Relaxed structures from a DFT study of Ir on Al's site in Al2O3 (R-3c)

They can include metastable forms and reference structures, such as a clean host or a free molecule. Learned potentials proposed many of the starting structures, and made any amorphous part.

A periodic cell (Al31IrO48), relaxed in r2SCAN:
80
Lattice="-4.7595 -8.2436 0 -9.5189 0 0 -4.7595 -2.7479 -8.6638" pbc="T T T"
Al -14.276 -8.245 -8.429
Al -9.527 -8.218 -8.442
Al -11.87 -4.126 -8.441
Al -7.155 -4.144 -8.441
O -13.382 -9.611 -7.587
O -8.517 -9.495 -7.631
O -11.167 -8.36 -7.582
O -15.907 -8.336 -7.587
O -13.541 -6.787 -7.587
O -8.783 -6.746 -7.589
O -10.966 -5.506 -7.589
O -6.211 -5.494 -7.582
O -13.482 -4.362 -7.629
O -8.8 -4.236 -7.587
O -11.171 -2.634 -7.583
O -6.55 -2.632 -7.63
Al -11.892 -6.872 -6.744
Al -7.137 -6.867 -6.744
Al -9.52 -2.751 -6.743
Ir -4.749 -2.746 -6.67
Al -16.63 -9.594 -6.274
Al -11.932 -9.608 -6.275
Al -14.266 -5.533 -6.273
Al -9.517 -5.498 -6.265
O -14.994 -9.728 -5.415
O -12.634 -8.125 -5.415
O -7.868 -8.132 -5.416
O -15.201 -6.882 -5.414
O -10.44 -6.864 -5.416
O -12.622 -5.609 -5.414
O -7.872 -5.614 -5.417
O -10.239 -4.016 -5.416
O -8.058 -2.753 -5.415
O -10.322 -9.666 -5.336
O -5.507 -4.111 -5.335
O -12.723 -2.717 -5.335
Al -14.276 -8.245 -4.569
Al -9.508 -8.211 -4.557
Al -11.87 -4.148 -4.556
Al -7.173 -4.134 -4.554
Al -11.902 -6.877 -4.094
Al -7.131 -6.873 -4.095
Al -9.518 -2.743 -4.096
Al -4.756 -2.748 -4.043
O -8.787 -6.977 -3.255
O -11.164 -5.389 -3.255
O -8.602 -4.124 -3.255
O -8.788 -1.261 -3.25
O -10.978 -8.236 -3.239
O -6.214 -8.245 -3.25
O -13.549 -6.982 -3.249
O -6.414 -5.394 -3.239
O -3.83 -4.123 -3.241
O -11.156 -2.862 -3.238
O -6.409 -2.866 -3.241
O -4.03 -1.259 -3.242
Al -9.517 -5.497 -2.411
Al -4.753 -5.501 -2.41
Al -7.142 -1.377 -2.411
Al -2.376 -1.37 -2.409
Al -14.277 -8.246 -1.916
Al -9.522 -8.246 -1.926
Al -11.894 -4.119 -1.926
Al -7.136 -4.128 -1.927
O -12.626 -8.36 -1.08
O -7.878 -8.356 -1.107
O -10.243 -6.759 -1.093
O -5.485 -6.76 -1.08
O -12.811 -5.487 -1.106
O -8.062 -5.497 -1.092
O -10.244 -4.239 -1.093
O -5.486 -4.231 -1.089
O -7.86 -2.648 -1.106
O -3.11 -2.64 -1.089
O -10.441 -1.375 -1.079
O -5.677 -1.38 -1.089
Al -11.888 -6.86 -0.263
Al -7.151 -6.871 -0.262
Al -9.51 -2.763 -0.261
Al -4.756 -2.749 -0.241

A periodic cell (Al31IrO48, charge +2, atomic moments summing to 1.9 μB), relaxed in r2SCAN:
80
Lattice="-4.7595 -8.2436 0 -9.5189 0 0 -4.7595 -2.7479 -8.6638" pbc="T T T"
Al -9.552 -8.194 -8.46
Al -7.165 -4.185 -8.463
Al -11.843 -4.115 -8.468
Al -14.271 -8.247 -8.435
O -13.348 -9.628 -7.589
O -8.589 -9.543 -7.607
O -11.175 -8.378 -7.571
O -15.921 -8.346 -7.591
O -13.54 -6.759 -7.591
O -8.795 -6.752 -7.591
O -10.975 -5.49 -7.591
O -6.193 -5.497 -7.577
O -13.511 -4.26 -7.602
O -8.787 -4.241 -7.591
O -6.439 -2.674 -7.62
O -11.177 -2.624 -7.576
Al -11.881 -6.857 -6.745
Al -7.155 -6.865 -6.746
Al -9.509 -2.77 -6.746
Ir -4.757 -2.749 -6.681
Al -16.556 -9.564 -6.266
Al -11.981 -9.561 -6.252
Al -14.276 -5.603 -6.253
Al -9.518 -5.495 -6.262
O -14.97 -9.731 -5.411
O -10.292 -9.709 -5.37
O -7.876 -8.151 -5.432
O -12.642 -8.106 -5.408
O -15.214 -6.901 -5.409
O -10.444 -6.864 -5.42
O -12.63 -5.591 -5.428
O -7.868 -5.617 -5.42
O -5.485 -4.082 -5.373
O -10.245 -4.006 -5.421
O -12.775 -2.704 -5.392
O -8.038 -2.75 -5.432
Al -9.5 -8.189 -4.55
Al -7.191 -4.136 -4.55
Al -14.276 -8.245 -4.545
Al -11.864 -4.161 -4.546
Al -11.9 -6.878 -4.087
Al -7.126 -6.87 -4.087
Al -9.523 -2.742 -4.088
Al -4.769 -2.752 -3.919
O -10.967 -8.249 -3.258
O -8.776 -6.981 -3.251
O -11.171 -5.394 -3.251
O -6.41 -5.378 -3.256
O -8.604 -4.117 -3.253
O -11.176 -2.863 -3.259
O -6.214 -8.247 -3.245
O -13.548 -6.982 -3.245
O -3.833 -4.134 -3.246
O -6.427 -2.861 -3.24
O -8.79 -1.262 -3.245
O -4.019 -1.257 -3.25
Al -9.516 -5.499 -2.419
Al -4.763 -5.512 -2.413
Al -7.15 -1.363 -2.414
Al -2.363 -1.373 -2.414
Al -14.276 -8.243 -1.917
Al -9.509 -8.241 -1.92
Al -11.897 -4.134 -1.92
Al -7.147 -4.118 -1.919
O -7.859 -8.365 -1.083
O -12.623 -8.346 -1.073
O -10.23 -6.761 -1.091
O -5.492 -6.76 -1.074
O -12.826 -5.5 -1.083
O -8.064 -5.487 -1.092
O -10.253 -4.252 -1.094
O -5.494 -4.228 -1.093
O -7.868 -2.63 -1.083
O -3.112 -2.648 -1.096
O -10.432 -1.384 -1.072
O -5.671 -1.374 -1.096
Al -11.864 -6.859 -0.281
Al -7.156 -6.852 -0.288
Al -9.524 -2.789 -0.289
Al -4.76 -2.749 -0.244

A periodic cell (Al31IrO48, charge +4, atomic moments summing to 1.9 μB), relaxed in r2SCAN:
80
Lattice="-4.7595 -8.2436 0 -9.5189 0 0 -4.7595 -2.7479 -8.6638" pbc="T T T"
Al -9.574 -8.174 -8.478
Al -7.169 -4.221 -8.48
Al -11.812 -4.11 -8.48
Al -14.276 -8.244 -8.442
O -13.336 -9.636 -7.589
O -8.657 -9.617 -7.62
O -15.941 -8.359 -7.596
O -11.184 -8.384 -7.566
O -8.804 -6.763 -7.592
O -13.544 -6.745 -7.593
O -10.969 -5.479 -7.593
O -6.184 -5.501 -7.571
O -13.502 -4.185 -7.599
O -8.775 -4.247 -7.596
O -6.36 -2.713 -7.618
O -11.175 -2.611 -7.574
Al -9.493 -2.786 -6.75
Al -7.173 -6.87 -6.746
Al -11.879 -6.835 -6.746
Ir -4.745 -2.753 -6.657
Al -16.5 -9.546 -6.25
Al -9.518 -5.5 -6.259
Al -12.015 -9.506 -6.233
Al -14.296 -5.649 -6.242
O -7.888 -8.173 -5.45
O -12.645 -5.568 -5.451
O -7.999 -2.752 -5.468
O -14.934 -9.732 -5.398
O -10.299 -9.723 -5.389
O -12.654 -8.075 -5.396
O -15.23 -6.921 -5.401
O -10.451 -6.863 -5.42
O -7.867 -5.623 -5.419
O -5.477 -4.066 -5.402
O -10.23 -3.997 -5.419
O -12.751 -2.711 -5.438
Al -14.273 -8.237 -4.524
Al -9.498 -8.174 -4.548
Al -11.852 -4.175 -4.544
Al -7.207 -4.146 -4.537
Al -11.899 -6.881 -4.073
Al -7.126 -6.868 -4.075
Al -9.533 -2.742 -4.068
Al -4.786 -2.745 -3.843
O -10.964 -8.255 -3.261
O -8.773 -6.985 -3.25
O -11.178 -5.394 -3.251
O -6.408 -5.374 -3.258
O -8.607 -4.11 -3.253
O -3.838 -4.134 -3.267
O -11.183 -2.861 -3.258
O -4.012 -1.257 -3.26
O -6.215 -8.252 -3.231
O -13.553 -6.979 -3.236
O -6.443 -2.858 -3.244
O -8.789 -1.263 -3.242
Al -9.518 -5.498 -2.428
Al -4.765 -5.507 -2.422
Al -7.151 -1.359 -2.415
Al -2.367 -1.377 -2.419
Al -14.272 -8.24 -1.913
Al -9.508 -8.232 -1.917
Al -11.896 -4.143 -1.915
Al -7.156 -4.11 -1.912
O -7.849 -8.37 -1.071
O -12.622 -8.339 -1.062
O -10.221 -6.76 -1.091
O -5.509 -6.774 -1.054
O -12.841 -5.503 -1.078
O -8.075 -5.473 -1.093
O -10.26 -4.258 -1.095
O -5.498 -4.225 -1.104
O -3.115 -2.655 -1.107
O -7.868 -2.616 -1.069
O -10.415 -1.387 -1.055
O -5.662 -1.371 -1.104
Al -11.849 -6.85 -0.311
Al -7.183 -6.829 -0.307
Al -9.523 -2.814 -0.301
Al -4.761 -2.752 -0.246

A periodic cell (Al31IrO48, charge -2), relaxed in r2SCAN:
80
Lattice="-4.7595 -8.2436 0 -9.5189 0 0 -4.7595 -2.7479 -8.6638" pbc="T T T"
Al -14.244 -8.232 -8.406
Al -9.502 -8.213 -8.437
Al -11.867 -4.098 -8.446
Al -7.143 -4.137 -8.427
O -8.374 -9.284 -7.658
O -13.447 -4.38 -7.699
O -6.593 -2.625 -7.658
O -13.381 -9.609 -7.57
O -15.813 -8.298 -7.569
O -11.166 -8.339 -7.585
O -13.53 -6.783 -7.6
O -8.772 -6.701 -7.583
O -10.962 -5.491 -7.589
O -6.226 -5.491 -7.567
O -8.802 -4.217 -7.584
O -11.154 -2.624 -7.593
Al -7.107 -6.885 -6.73
Al -11.93 -6.849 -6.747
Ir -4.785 -2.842 -6.719
Al -9.523 -2.737 -6.736
Al -16.693 -9.617 -6.304
Al -11.899 -9.63 -6.286
Al -9.515 -5.501 -6.264
Al -14.341 -5.303 -6.173
O -15.006 -9.733 -5.415
O -12.638 -8.13 -5.42
O -7.87 -8.134 -5.394
O -15.221 -6.891 -5.409
O -10.443 -6.872 -5.421
O -12.613 -5.597 -5.415
O -7.891 -5.615 -5.385
O -10.23 -4.016 -5.414
O -12.705 -2.753 -5.353
O -8.058 -2.757 -5.399
O -10.337 -9.686 -5.344
O -5.502 -4.446 -4.77
Al -9.524 -8.253 -4.572
Al -14.291 -8.232 -4.59
Al -11.866 -4.136 -4.549
Al -7.202 -4.146 -4.5
Al -11.906 -6.87 -4.11
Al -7.144 -6.882 -4.072
Al -4.794 -2.833 -4.14
Al -9.519 -2.727 -4.095
O -13.562 -6.967 -3.265
O -8.82 -6.994 -3.256
O -11.145 -5.391 -3.27
O -4.05 -1.285 -3.261
O -8.791 -1.247 -3.251
O -6.214 -8.259 -3.243
O -10.997 -8.236 -3.241
O -8.627 -4.122 -3.239
O -3.755 -4.078 -3.184
O -6.44 -2.86 -3.204
O -11.132 -2.847 -3.228
O -6.549 -5.521 -3.012
Al -4.77 -5.465 -2.458
Al -9.526 -5.505 -2.394
Al -7.151 -1.38 -2.408
Al -2.393 -1.371 -2.415
Al -14.278 -8.235 -1.9
Al -9.533 -8.247 -1.948
Al -11.886 -4.096 -1.926
Al -7.142 -4.14 -1.889
O -12.797 -5.46 -1.16
O -12.609 -8.336 -1.096
O -7.89 -8.345 -1.135
O -10.248 -6.758 -1.099
O -10.246 -4.223 -1.094
O -5.476 -4.218 -1.073
O -7.858 -2.65 -1.118
O -3.103 -2.615 -1.071
O -10.442 -1.377 -1.075
O -5.674 -1.369 -1.082
O -5.457 -6.765 -1.045
O -8.094 -5.497 -1.044
Al -7.137 -6.877 -0.259
Al -11.889 -6.8 -0.26
Al -9.493 -2.77 -0.217
Al -4.752 -2.736 -0.228

A periodic cell (Al31IrO48, charge -4), relaxed in r2SCAN:
80
Lattice="-4.7595 -8.2436 0 -9.5189 0 0 -4.7595 -2.7479 -8.6638" pbc="T T T"
Al -7.147 -4.154 -8.456
Al -14.281 -8.181 -8.415
Al -9.531 -8.233 -8.403
Al -11.853 -4.106 -8.39
O -6.431 -5.668 -7.715
O -6.656 -2.562 -7.671
O -13.404 -9.55 -7.587
O -8.47 -9.422 -7.626
O -15.867 -8.331 -7.578
O -11.187 -8.326 -7.571
O -8.793 -6.765 -7.586
O -13.562 -6.712 -7.57
O -10.875 -5.587 -7.633
O -8.803 -4.221 -7.603
Ir -4.751 -3.356 -7.575
O -11.096 -2.571 -7.62
O -12.73 -4.365 -6.915
Al -7.152 -6.925 -6.736
Al -11.915 -6.847 -6.699
Al -9.506 -2.707 -6.745
Al -16.744 -9.662 -6.265
Al -11.839 -9.631 -6.253
Al -9.514 -5.509 -6.297
Al -14.23 -5.413 -6.227
O -15.01 -9.736 -5.411
O -12.645 -8.179 -5.394
O -7.9 -8.106 -5.438
O -15.209 -6.855 -5.419
O -10.432 -6.867 -5.419
O -7.897 -5.602 -5.405
O -10.253 -4.034 -5.447
O -8.071 -2.769 -5.431
O -10.328 -9.667 -5.318
O -12.635 -5.767 -5.242
O -5.53 -4.12 -5.233
O -12.737 -2.609 -5.201
Al -11.952 -4.131 -4.684
Al -9.543 -8.244 -4.581
Al -14.305 -8.248 -4.455
Al -7.161 -4.131 -4.547
Al -4.781 -2.737 -4.26
Al -7.156 -6.866 -4.116
Al -9.547 -2.745 -4.107
Al -11.933 -6.901 -4.03
O -6.316 -8.255 -3.347
O -8.808 -6.953 -3.262
O -8.616 -4.12 -3.254
O -3.86 -4.143 -3.266
O -11.169 -2.921 -3.275
O -8.786 -1.309 -3.254
O -10.975 -8.224 -3.233
O -13.576 -7.004 -3.217
O -11.16 -5.408 -3.239
O -6.465 -5.413 -3.195
O -6.437 -2.858 -3.223
O -4.094 -1.232 -3.25
Al -2.429 -1.379 -2.529
Al -9.536 -5.486 -2.404
Al -4.767 -5.531 -2.427
Al -7.158 -1.362 -2.421
Al -11.924 -4.112 -1.995
Al -9.541 -8.246 -1.941
Al -7.141 -4.094 -1.922
Al -14.238 -8.349 -1.334
O -10.613 -1.51 -1.32
O -12.449 -8.27 -1.183
O -3.194 -2.65 -1.163
O -7.915 -8.329 -1.133
O -10.222 -6.731 -1.096
O -5.533 -6.731 -1.064
O -12.816 -5.473 -1.126
O -8.072 -5.454 -1.076
O -5.499 -4.251 -1.095
O -10.252 -4.235 -1.108
O -7.887 -2.616 -1.061
O -5.673 -1.39 -1.082
Al -4.757 -2.772 -0.26
Al -7.218 -6.852 -0.245
Al -11.86 -6.799 -0.219
Al -9.637 -2.697 -0.217

A periodic cell (Al31IrO48, charge -3, atomic moments summing to 0.9 μB), relaxed in r2SCAN:
80
Lattice="-4.7595 -8.2436 0 -9.5189 0 0 -4.7595 -2.7479 -8.6638" pbc="T T T"
Al -7.178 -4.117 -8.492
Al -14.303 -8.178 -8.407
Al -9.527 -8.246 -8.412
Al -11.833 -4.12 -8.394
O -6.719 -2.535 -7.669
O -13.433 -9.537 -7.581
O -8.499 -9.511 -7.648
O -15.908 -8.32 -7.583
O -11.182 -8.325 -7.574
O -8.757 -6.769 -7.586
O -13.564 -6.72 -7.566
O -10.872 -5.583 -7.612
O -6.293 -5.525 -7.607
O -8.804 -4.227 -7.594
Ir -4.813 -3.265 -7.629
O -11.115 -2.589 -7.609
O -12.843 -4.422 -7.019
Al -11.907 -6.853 -6.704
Al -7.126 -6.889 -6.723
Al -9.509 -2.71 -6.742
Al -16.746 -9.676 -6.261
Al -9.511 -5.51 -6.277
Al -11.848 -9.626 -6.248
Al -14.21 -5.442 -6.188
O -15.016 -9.734 -5.405
O -12.642 -8.168 -5.389
O -7.884 -8.121 -5.424
O -15.199 -6.869 -5.405
O -10.426 -6.875 -5.41
O -7.885 -5.611 -5.404
O -10.25 -4.034 -5.434
O -8.076 -2.761 -5.416
O -10.324 -9.675 -5.325
O -12.616 -5.744 -5.243
O -5.526 -4.147 -5.241
O -12.723 -2.658 -5.218
Al -9.535 -8.256 -4.579
Al -11.922 -4.136 -4.613
Al -14.297 -8.253 -4.51
Al -7.158 -4.132 -4.546
Al -4.774 -2.751 -4.276
Al -7.151 -6.872 -4.096
Al -9.543 -2.749 -4.103
Al -11.918 -6.902 -4.032
O -6.267 -8.248 -3.291
O -8.803 -6.964 -3.257
O -11.163 -2.921 -3.257
O -4.078 -1.249 -3.251
O -10.977 -8.229 -3.224
O -13.579 -7.017 -3.197
O -11.16 -5.407 -3.226
O -6.465 -5.411 -3.193
O -8.618 -4.118 -3.247
O -3.854 -4.138 -3.246
O -6.436 -2.862 -3.229
O -8.796 -1.288 -3.235
Al -2.426 -1.395 -2.518
Al -9.53 -5.49 -2.398
Al -4.775 -5.506 -2.417
Al -7.143 -1.371 -2.413
Al -11.922 -4.119 -1.964
Al -9.542 -8.248 -1.943
Al -7.142 -4.097 -1.923
Al -14.282 -8.288 -1.686
O -10.588 -1.493 -1.302
O -12.504 -8.312 -1.16
O -7.916 -8.334 -1.137
O -10.234 -6.736 -1.095
O -5.546 -6.718 -1.083
O -12.823 -5.485 -1.114
O -8.087 -5.447 -1.079
O -10.266 -4.224 -1.084
O -5.5 -4.24 -1.087
O -3.166 -2.654 -1.117
O -7.883 -2.616 -1.059
O -5.669 -1.392 -1.079
Al -7.227 -6.83 -0.256
Al -9.589 -2.683 -0.263
Al -11.873 -6.83 -0.238
Al -4.755 -2.775 -0.248

A periodic cell (Al31IrO48, charge -1, atomic moments summing to 1 μB), relaxed in r2SCAN:
80
Lattice="-4.7595 -8.2436 0 -9.5189 0 0 -4.7595 -2.7479 -8.6638" pbc="T T T"
Al -14.251 -8.235 -8.426
Al -9.504 -8.213 -8.44
Al -11.869 -4.115 -8.443
Al -7.148 -4.143 -8.445
O -8.408 -9.36 -7.667
O -13.464 -4.395 -7.657
O -6.592 -2.627 -7.661
O -13.378 -9.607 -7.587
O -11.158 -8.352 -7.592
O -15.841 -8.306 -7.584
O -13.531 -6.785 -7.587
O -8.771 -6.72 -7.594
O -10.959 -5.503 -7.593
O -6.211 -5.487 -7.577
O -8.799 -4.228 -7.594
O -11.156 -2.63 -7.596
Al -11.895 -6.87 -6.749
Al -7.12 -6.875 -6.744
Ir -4.769 -2.765 -6.726
Al -9.516 -2.743 -6.748
Al -16.656 -9.605 -6.298
Al -11.907 -9.623 -6.284
Al -9.51 -5.498 -6.27
Al -14.28 -5.476 -6.247
O -14.994 -9.732 -5.421
O -12.63 -8.131 -5.421
O -7.861 -8.132 -5.411
O -15.2 -6.89 -5.413
O -10.434 -6.867 -5.424
O -12.609 -5.611 -5.42
O -7.878 -5.623 -5.407
O -10.23 -4.018 -5.421
O -8.055 -2.759 -5.416
O -10.333 -9.664 -5.332
O -12.704 -2.73 -5.344
O -5.516 -4.243 -5.145
Al -14.275 -8.247 -4.582
Al -9.508 -8.23 -4.568
Al -11.868 -4.141 -4.565
Al -7.178 -4.15 -4.535
Al -11.897 -6.876 -4.105
Al -7.126 -6.879 -4.093
Al -4.773 -2.789 -4.116
Al -9.514 -2.739 -4.104
O -6.208 -8.252 -3.25
O -13.545 -6.982 -3.259
O -8.79 -6.983 -3.261
O -11.149 -5.388 -3.272
O -8.605 -4.127 -3.256
O -8.783 -1.26 -3.254
O -4.037 -1.274 -3.26
O -10.982 -8.233 -3.238
O -6.448 -5.436 -3.163
O -3.806 -4.114 -3.235
O -11.141 -2.857 -3.238
O -6.415 -2.869 -3.23
Al -9.514 -5.501 -2.412
Al -4.744 -5.493 -2.419
Al -7.137 -1.383 -2.414
Al -2.382 -1.371 -2.422
Al -14.27 -8.243 -1.912
Al -9.524 -8.247 -1.944
Al -11.885 -4.105 -1.944
Al -7.124 -4.132 -1.921
O -12.793 -5.468 -1.151
O -12.613 -8.351 -1.086
O -7.881 -8.353 -1.133
O -10.236 -6.753 -1.105
O -5.468 -6.759 -1.072
O -8.064 -5.494 -1.082
O -10.236 -4.231 -1.102
O -5.474 -4.227 -1.082
O -7.854 -2.652 -1.118
O -3.103 -2.63 -1.091
O -10.436 -1.377 -1.084
O -5.672 -1.374 -1.091
Al -7.144 -6.875 -0.269
Al -11.877 -6.823 -0.271
Al -9.498 -2.765 -0.253
Al -4.751 -2.742 -0.243

A periodic cell (Al31IrO48, charge +1, atomic moments summing to 0.9 μB), relaxed in r2SCAN:
80
Lattice="-4.7595 -8.2436 0 -9.5189 0 0 -4.7595 -2.7479 -8.6638" pbc="T T T"
Al -7.16 -4.164 -8.452
Al -11.852 -4.126 -8.452
Al -14.276 -8.246 -8.431
Al -9.536 -8.206 -8.45
O -13.367 -9.618 -7.586
O -8.55 -9.523 -7.623
O -11.168 -8.371 -7.576
O -15.916 -8.341 -7.587
O -13.54 -6.775 -7.588
O -8.786 -6.749 -7.588
O -10.967 -5.503 -7.589
O -6.202 -5.493 -7.579
O -13.482 -4.322 -7.62
O -8.794 -4.237 -7.589
O -6.505 -2.653 -7.62
O -11.178 -2.629 -7.579
Al -11.887 -6.868 -6.744
Al -7.143 -6.863 -6.744
Al -9.519 -2.759 -6.745
Ir -4.762 -2.755 -6.698
Al -16.595 -9.576 -6.268
Al -11.96 -9.584 -6.262
Al -14.27 -5.567 -6.267
Al -9.517 -5.496 -6.263
O -14.986 -9.729 -5.412
O -10.303 -9.691 -5.359
O -12.638 -8.118 -5.41
O -7.871 -8.137 -5.422
O -15.205 -6.888 -5.411
O -10.441 -6.865 -5.419
O -12.626 -5.604 -5.421
O -7.868 -5.613 -5.418
O -5.489 -4.082 -5.359
O -10.242 -4.011 -5.419
O -8.052 -2.751 -5.423
O -12.76 -2.717 -5.368
Al -14.277 -8.244 -4.555
Al -9.504 -8.203 -4.555
Al -11.869 -4.155 -4.555
Al -7.18 -4.132 -4.553
Al -11.9 -6.879 -4.09
Al -7.128 -6.869 -4.091
Al -9.523 -2.743 -4.091
Al -4.762 -2.748 -3.97
O -8.781 -6.978 -3.253
O -11.169 -5.391 -3.253
O -8.602 -4.12 -3.254
O -11.17 -2.862 -3.251
O -10.972 -8.245 -3.249
O -6.215 -8.244 -3.247
O -13.547 -6.982 -3.246
O -6.41 -5.383 -3.249
O -3.832 -4.129 -3.244
O -6.418 -2.862 -3.241
O -8.789 -1.263 -3.248
O -4.023 -1.256 -3.243
Al -9.517 -5.497 -2.416
Al -4.758 -5.507 -2.409
Al -7.146 -1.369 -2.409
Al -2.368 -1.371 -2.41
Al -14.277 -8.245 -1.92
Al -9.515 -8.242 -1.923
Al -11.895 -4.125 -1.923
Al -7.14 -4.122 -1.923
O -12.624 -8.355 -1.078
O -7.868 -8.359 -1.093
O -10.238 -6.759 -1.092
O -5.491 -6.761 -1.076
O -12.818 -5.493 -1.096
O -8.064 -5.491 -1.093
O -10.247 -4.243 -1.093
O -5.489 -4.231 -1.089
O -7.863 -2.641 -1.095
O -3.11 -2.644 -1.09
O -10.437 -1.38 -1.079
O -5.672 -1.375 -1.091
Al -11.879 -6.86 -0.272
Al -7.157 -6.859 -0.272
Al -9.515 -2.772 -0.272
Al -4.758 -2.75 -0.241

A periodic cell (Al31IrO48, charge +3, atomic moments summing to 2.8 μB), relaxed in r2SCAN:
80
Lattice="-4.7595 -8.2436 0 -9.5189 0 0 -4.7595 -2.7479 -8.6638" pbc="T T T"
Al -9.567 -8.183 -8.478
Al -7.165 -4.198 -8.477
Al -11.819 -4.111 -8.476
Al -14.275 -8.244 -8.437
O -13.346 -9.629 -7.593
O -8.636 -9.596 -7.595
O -15.938 -8.356 -7.594
O -11.178 -8.38 -7.572
O -8.801 -6.763 -7.594
O -13.542 -6.746 -7.594
O -10.971 -5.485 -7.593
O -6.188 -5.495 -7.572
O -13.506 -4.21 -7.593
O -8.778 -4.243 -7.593
O -6.405 -2.68 -7.597
O -11.182 -2.613 -7.574
Al -7.166 -6.867 -6.747
Al -11.879 -6.848 -6.746
Al -9.504 -2.777 -6.747
Ir -4.754 -2.749 -6.67
Al -9.517 -5.497 -6.261
Al -16.528 -9.558 -6.249
Al -12.01 -9.538 -6.247
Al -14.288 -5.636 -6.247
O -14.954 -9.733 -5.406
O -10.302 -9.72 -5.391
O -7.886 -8.164 -5.442
O -12.65 -8.09 -5.406
O -15.224 -6.914 -5.407
O -10.447 -6.867 -5.422
O -12.64 -5.579 -5.44
O -7.865 -5.62 -5.422
O -5.472 -4.069 -5.395
O -10.238 -4.005 -5.422
O -8.022 -2.752 -5.443
O -12.773 -2.707 -5.399
Al -14.276 -8.245 -4.533
Al -9.498 -8.182 -4.545
Al -11.852 -4.17 -4.544
Al -7.201 -4.14 -4.544
Al -11.901 -6.881 -4.082
Al -7.126 -6.87 -4.081
Al -9.524 -2.741 -4.081
Al -4.761 -2.748 -3.876
O -10.965 -8.253 -3.261
O -8.774 -6.981 -3.251
O -11.173 -5.398 -3.251
O -6.407 -5.373 -3.262
O -8.604 -4.112 -3.251
O -3.832 -4.14 -3.251
O -11.178 -2.865 -3.262
O -4.014 -1.252 -3.25
O -6.214 -8.248 -3.241
O -13.549 -6.982 -3.241
O -6.427 -2.858 -3.248
O -8.787 -1.261 -3.242
Al -9.516 -5.498 -2.425
Al -4.765 -5.514 -2.418
Al -7.148 -1.361 -2.417
Al -2.358 -1.375 -2.418
Al -14.277 -8.244 -1.916
Al -9.502 -8.238 -1.918
Al -11.898 -4.139 -1.918
Al -7.15 -4.111 -1.918
O -7.85 -8.366 -1.075
O -12.624 -8.341 -1.062
O -10.221 -6.76 -1.094
O -5.502 -6.766 -1.063
O -12.833 -5.507 -1.075
O -8.07 -5.475 -1.093
O -10.258 -4.257 -1.094
O -5.495 -4.225 -1.101
O -3.111 -2.652 -1.101
O -7.868 -2.619 -1.074
O -10.426 -1.385 -1.063
O -5.666 -1.372 -1.101
Al -11.847 -6.856 -0.302
Al -7.175 -6.835 -0.301
Al -9.529 -2.8 -0.301
Al -4.757 -2.749 -0.246

A periodic cell (Al31IrO48, charge +3, net moment 3 μB), relaxed in HSE06:
80
Lattice="-4.7595 -8.2436 0 -9.5189 0 0 -4.7595 -2.7479 -8.6638" pbc="T T T"
Al -9.57 -8.185 -8.478
Al -7.162 -4.198 -8.477
Al -11.819 -4.108 -8.477
Al -14.276 -8.245 -8.434
O -13.34 -9.631 -7.593
O -8.658 -9.62 -7.578
O -15.943 -8.36 -7.594
O -11.182 -8.379 -7.575
O -8.803 -6.763 -7.594
O -13.544 -6.741 -7.594
O -10.97 -5.482 -7.594
O -6.186 -5.497 -7.576
O -13.516 -4.179 -7.576
O -8.776 -4.244 -7.594
O -6.374 -2.687 -7.58
O -11.181 -2.61 -7.576
Al -7.169 -6.867 -6.748
Al -11.877 -6.845 -6.748
Al -9.503 -2.779 -6.748
Ir -4.756 -2.749 -6.649
Al -9.517 -5.497 -6.26
Al -16.527 -9.559 -6.246
Al -12.011 -9.538 -6.245
Al -14.289 -5.638 -6.245
O -14.954 -9.733 -5.407
O -10.297 -9.73 -5.403
O -7.883 -8.161 -5.442
O -12.65 -8.091 -5.407
O -15.223 -6.914 -5.407
O -10.447 -6.868 -5.423
O -12.639 -5.583 -5.44
O -7.864 -5.619 -5.424
O -5.464 -4.057 -5.408
O -10.239 -4.006 -5.425
O -8.028 -2.752 -5.442
O -12.788 -2.707 -5.41
Al -14.276 -8.245 -4.531
Al -9.497 -8.185 -4.548
Al -11.854 -4.17 -4.548
Al -7.199 -4.138 -4.548
Al -11.901 -6.881 -4.085
Al -7.125 -6.87 -4.085
Al -9.524 -2.74 -4.085
Al -4.76 -2.748 -3.872
O -10.962 -8.253 -3.265
O -8.774 -6.982 -3.252
O -11.175 -5.396 -3.252
O -6.409 -5.371 -3.265
O -8.601 -4.111 -3.253
O -11.18 -2.867 -3.264
O -6.212 -8.246 -3.241
O -13.549 -6.984 -3.241
O -3.831 -4.14 -3.248
O -6.427 -2.857 -3.245
O -8.789 -1.26 -3.241
O -4.014 -1.251 -3.247
Al -9.516 -5.497 -2.427
Al -4.768 -5.517 -2.421
Al -7.149 -1.357 -2.42
Al -2.354 -1.375 -2.42
Al -14.277 -8.245 -1.914
Al -9.499 -8.242 -1.919
Al -11.903 -4.141 -1.919
Al -7.15 -4.108 -1.919
O -7.845 -8.366 -1.071
O -12.621 -8.342 -1.063
O -10.217 -6.761 -1.095
O -5.502 -6.764 -1.064
O -12.836 -5.511 -1.071
O -8.072 -5.473 -1.094
O -10.26 -4.26 -1.094
O -5.494 -4.227 -1.099
O -3.11 -2.651 -1.099
O -7.87 -2.616 -1.071
O -10.428 -1.387 -1.063
O -5.668 -1.372 -1.099
Al -11.842 -6.857 -0.306
Al -7.175 -6.832 -0.304
Al -9.532 -2.803 -0.305
Al -4.757 -2.749 -0.244
